Relaxed structures: V3WMn4

In V3WMn4, one Mn atom in 16 (next to 6 Mn, 6 V and 2 W) was replaced by Fe, Ni or Re. All runs used one cell of 32 atoms, in which the atoms and the lattice relaxed.

V3WMn4 (Pmmm), relaxed in HSE06:
{"group": "Pmmm", "cell": {"a": 2.882, "b": 4.078, "c": 8.124}, "sites": [["Mn", "1f", 0.5, 0.5, 0], ["Mn", "1h", 0.5, 0.5, 0.5], ["Mn", "2s", 0.5, 0, 0.2452], ["V", "1a", 0, 0, 0], ["V", "2r", 0, 0.5, 0.2435], ["W", "1c", 0, 0, 0.5]]}

Fe substituting for Mn (next to 6 Mn, 6 V and 2 W) in V3WMn4 (Pmmm), 1 in 16, spin-polarized, relaxed in r2SCAN (doubtful):
{"group": "Fmm2", "cell": {"a": 8.503, "b": 11.889, "c": 17.071}, "sites": [["Fe", "4a", 0, 0, 0.2473], ["Mn", "4a", 0, 0, 0.0018], ["Mn", "4a", 0, 0, 0.5012], ["Mn", "4a", 0, 0, 0.7487], ["Mn", "8b", 0.25, 0.25, 0.1253], ["Mn", "8b", 0.25, 0.25, 0.3749], ["Mn", "8c", 0, 0.2496, 0.7485], ["Mn", "8c", 0, 0.25, 0.0016], ["Mn", "8d", 0.2484, 0, 0.8758], ["Mn", "8d", 0.2488, 0, 0.6246], ["V", "8c", 0, 0.1245, 0.1253], ["V", "8c", 0, 0.1251, 0.6252], ["V", "16e", 0.249, 0.1246, 0.2496], ["V", "16e", 0.2497, 0.125, 0.5004], ["W", "8c", 0, 0.1237, 0.3744], ["W", "8c", 0, 0.1255, 0.8749]]}

Fe substituting for Mn (next to 6 Mn, 6 V and 2 W) in V3WMn4 (Pmmm), 1 in 16, spin-polarized, relaxed in PBEsol:
{"group": "Fmm2", "cell": {"a": 8.144, "b": 11.502, "c": 16.22}, "sites": [["Fe", "4a", 0, 0, 0.2456], ["Mn", "4a", 0, 0, 0.0029], ["Mn", "4a", 0, 0, 0.5033], ["Mn", "4a", 0, 0, 0.7473], ["Mn", "8b", 0.25, 0.25, 0.1251], ["Mn", "8b", 0.25, 0.25, 0.3754], ["Mn", "8c", 0, 0.2492, 0.2472], ["Mn", "8c", 0, 0.25, 0.003], ["Mn", "8d", 0.2493, 0, 0.1254], ["Mn", "8d", 0.2497, 0, 0.3747], ["V", "8c", 0, 0.1248, 0.625], ["V", "8c", 0, 0.1259, 0.1244], ["V", "16e", 0.2488, 0.1254, 0.7469], ["V", "16e", 0.2496, 0.125, 0.5031], ["W", "8c", 0, 0.1249, 0.375], ["W", "8c", 0, 0.1251, 0.8752]]}

Ni substituting for Mn (next to 6 Mn, 6 V and 2 W) in V3WMn4 (Pmmm), 1 in 16, relaxed in r2SCAN:
{"group": "Fmm2", "cell": {"a": 8.192, "b": 11.554, "c": 16.344}, "sites": [["Mn", "4a", 0, 0, 0.0028], ["Mn", "4a", 0, 0, 0.5035], ["Mn", "4a", 0, 0, 0.7488], ["Mn", "8b", 0.25, 0.25, 0.1254], ["Mn", "8b", 0.25, 0.25, 0.3764], ["Mn", "8c", 0, 0.2489, 0.248], ["Mn", "8c", 0, 0.2493, 0.5025], ["Mn", "8d", 0.2481, 0, 0.8765], ["Mn", "8d", 0.2498, 0, 0.1255], ["Ni", "4a", 0, 0, 0.2343], ["V", "8c", 0, 0.1239, 0.6258], ["V", "8c", 0, 0.1286, 0.1228], ["V", "16e", 0.2484, 0.125, 0.5031], ["V", "16e", 0.2492, 0.1249, 0.7484], ["W", "8c", 0, 0.1222, 0.3736], ["W", "8c", 0, 0.1263, 0.8759]]}

Ni substituting for Mn (next to 6 Mn, 6 V and 2 W) in V3WMn4 (Pmmm), 1 in 16, relaxed in PBEsol:
{"group": "Fmm2", "cell": {"a": 8.153, "b": 11.487, "c": 16.25}, "sites": [["Mn", "4a", 0, 0, 0.0034], ["Mn", "4a", 0, 0, 0.504], ["Mn", "4a", 0, 0, 0.7484], ["Mn", "8b", 0.25, 0.25, 0.1253], ["Mn", "8b", 0.25, 0.25, 0.3768], ["Mn", "8c", 0, 0.249, 0.5027], ["Mn", "8c", 0, 0.2491, 0.2475], ["Mn", "8d", 0.2474, 0, 0.877], ["Mn", "8d", 0.2497, 0, 0.1255], ["Ni", "4a", 0, 0, 0.2338], ["V", "8c", 0, 0.1237, 0.6258], ["V", "8c", 0, 0.1291, 0.1225], ["V", "16e", 0.2484, 0.125, 0.5031], ["V", "16e", 0.2491, 0.1249, 0.7483], ["W", "8c", 0, 0.122, 0.3733], ["W", "8c", 0, 0.1264, 0.8758]]}

Re substituting for Mn (next to 6 Mn, 6 V and 2 W) in V3WMn4 (Pmmm), 1 in 16, relaxed in r2SCAN:
{"group": "Fmm2", "cell": {"a": 8.21, "b": 11.621, "c": 16.406}, "sites": [["Mn", "4a", 0, 0, 0.0024], ["Mn", "4a", 0, 0, 0.5024], ["Mn", "4a", 0, 0, 0.7477], ["Mn", "8b", 0.25, 0.25, 0.1247], ["Mn", "8b", 0.25, 0.25, 0.3753], ["Mn", "8c", 0, 0.2488, 0.7477], ["Mn", "8c", 0, 0.2499, 0.0025], ["Mn", "8d", 0.2481, 0, 0.624], ["Mn", "8d", 0.249, 0, 0.876], ["Re", "4a", 0, 0, 0.2471], ["V", "8c", 0, 0.1244, 0.6245], ["V", "8c", 0, 0.1274, 0.1227], ["V", "16e", 0.246, 0.1267, 0.7469], ["V", "16e", 0.2499, 0.1248, 0.0031], ["W", "8c", 0, 0.1246, 0.8755], ["W", "8c", 0, 0.1267, 0.3773]]}

Re substituting for Mn (next to 6 Mn, 6 V and 2 W) in V3WMn4 (Pmmm), 1 in 16, relaxed in PBEsol:
{"group": "Fmm2", "cell": {"a": 8.168, "b": 11.554, "c": 16.316}, "sites": [["Mn", "4a", 0, 0, 0.0027], ["Mn", "4a", 0, 0, 0.5029], ["Mn", "4a", 0, 0, 0.7472], ["Mn", "8b", 0.25, 0.25, 0.1246], ["Mn", "8b", 0.25, 0.25, 0.3754], ["Mn", "8c", 0, 0.2487, 0.7472], ["Mn", "8c", 0, 0.2499, 0.0029], ["Mn", "8d", 0.248, 0, 0.6239], ["Mn", "8d", 0.2489, 0, 0.8761], ["Re", "4a", 0, 0, 0.2468], ["V", "8c", 0, 0.1244, 0.6245], ["V", "8c", 0, 0.1274, 0.1227], ["V", "16e", 0.246, 0.1267, 0.7468], ["V", "16e", 0.2499, 0.1248, 0.0032], ["W", "8c", 0, 0.1245, 0.8754], ["W", "8c", 0, 0.1267, 0.3773]]}

Re substituting for Mn (next to 6 Mn, 6 V and 2 W) in V3WMn4 (Pmmm), 1 in 16, relaxed in HSE06:
{"group": "Fmm2", "cell": {"a": 8.184, "b": 11.579, "c": 16.34}, "sites": [["Mn", "4a", 0, 0, 0.0024], ["Mn", "4a", 0, 0, 0.5024], ["Mn", "4a", 0, 0, 0.7477], ["Mn", "8b", 0.25, 0.25, 0.1247], ["Mn", "8b", 0.25, 0.25, 0.3752], ["Mn", "8c", 0, 0.2489, 0.7478], ["Mn", "8c", 0, 0.2499, 0.0025], ["Mn", "8d", 0.2481, 0, 0.6241], ["Mn", "8d", 0.2492, 0, 0.8759], ["Re", "4a", 0, 0, 0.247], ["V", "8c", 0, 0.1244, 0.6244], ["V", "8c", 0, 0.1276, 0.1225], ["V", "16e", 0.2455, 0.1269, 0.7468], ["V", "16e", 0.2499, 0.1247, 0.0033], ["W", "8c", 0, 0.1245, 0.8756], ["W", "8c", 0, 0.1269, 0.3775]]}
